Relaxed structures: Li2TaO2

Shear strain was applied to Li2TaO2 between [010] and [100]. The strain is the decrease of the right angle between them, in hundredths of a radian. Indices refer to the conventional cell of the ordered crystal (C2/m). On the hexagonal axes of the simpler crystal in which Li and Ta aren't told apart, [010] is of the type <11-20> and [100] is of the type <10-10>. Only the atoms relaxed in the strained cells.

Li2TaO2 (P-3m1), unstable to distortion according to a learned potential, relaxed in PBEsol (VASP):
{"group": "P-3m1", "cell": {"a": 2.927, "c": 6.041}, "sites": [["Li", "2d", "1/3", "2/3", 0.1356], ["O", "2d", "1/3", "2/3", 0.7591], ["Ta", "1b", 0, 0, 0.5]]}

Li2TaO2 (P-3m1), +1.5% shear strain between [010] and [100], relaxed in PBEsol (VASP):
{"group": "P-1", "cell": {"a": 2.909, "b": 2.925, "c": 6.038, "alpha": 90.0, "beta": 89.98, "gamma": 60.68}, "sites": [["Li", "2i", 0.3332, 0.3297, 0.1355], ["O", "2i", 0.3331, 0.334, 0.7592], ["Ta", "1b", 0, 0, 0.5]]}

Li2TaO2 (P-3m1), +3% shear strain between [010] and [100], relaxed in PBEsol (VASP):
{"group": "P-1", "cell": {"a": 2.89, "b": 2.925, "c": 6.038, "alpha": 90.0, "beta": 89.98, "gamma": 61.33}, "sites": [["Li", "2i", 0.3331, 0.3264, 0.1354], ["O", "2i", 0.333, 0.3342, 0.7594], ["Ta", "1b", 0, 0, 0.5]]}

Li2TaO2 (P-3m1), +4.5% shear strain between [010] and [100], relaxed in PBEsol (VASP):
{"group": "P-1", "cell": {"a": 2.871, "b": 2.926, "c": 6.038, "alpha": 90.0, "beta": 89.98, "gamma": 61.98}, "sites": [["Li", "2i", 0.3326, 0.3238, 0.1351], ["O", "2i", 0.3332, 0.3335, 0.7596], ["Ta", "1b", 0, 0, 0.5]]}
